Crystal record: Mo4SSe3Te4 (Cm)

The starting structure is that of MoTe2 (P6_3/mmc), with 1/8 of the Te replaced by S and 3/8 of the Te replaced by Se in one ordered arrangement.

We optimised the atoms and lattice with plane-wave r2SCAN+rVV10 in VASP, keeping the symmetry. We then ran the hybrid HSE06@PBE (GPAW) and revTPSS (VASP) on the result. For comparison we relaxed it with rev-vdW-DF2 (VASP).

Computing times, on virtual CPUs of a shared Intel Xeon server
Method | k-points | One run
r2SCAN+rVV10 (VASP) | 7×4×7 | not given
rev-vdW-DF2 (VASP) | 7×4×7 | not given
revTPSS (VASP) | 7×4×7 | not given
HSE06@PBE (GPAW) | 4×3×4 | 20 min on 8 CPUs
One run is the wall time to compute the 12-atom cell from scratch, at fixed geometry with those k-points, plus any analysis of its bands, orbitals and charges, which differs between methods.

Spin-orbit coupling is left out of the properties listed below, though the crystal holds Te. The formation energy's elemental references include the S8 molecule.

The crystal is monoclinic (Cm). Its primitive cell in extended XYZ format, in Å:
12
Lattice="3.4084 0 0 0 1.2398 5.7645 -1.7042 -12.7918 5.7823" pbc="T T T"
S 0 -7.681 5.701
Se 0 -4.661 3.019
Se 1.704 -4.047 5.884
Se 0 -10.782 6.369
Mo 1.704 -3.302 1.711
Mo 0 -8.29 9.931
Mo 0 -2.667 4.593
Mo 1.704 -8.952 6.884
Te 1.704 -6.737 8.49
Te 0 -1.269 2.273
Te 1.704 -10.281 9.257
Te 1.704 -0.644 5.168

Property | r2SCAN+rVV10 | HSE06@PBE | rev-vdW-DF2 | revTPSS
Band gap (eV) | 0.65 | 1.00 | 0.52 | 0.56
Formation energy (eV/atom) | −0.539 | n/a | −0.490 | n/a
Volume per atom (Å³) | 22.98 | n/a | 22.67 | n/a
Harmonic-mean electron mass (m_e) | 0.625 | n/a | 0.589 | 0.623
Harmonic-mean hole mass (m_e) | 1.56 | n/a | 1.82 | 1.70

In r2SCAN+rVV10 the gap is indirect; the conduction edge is mainly Mo d.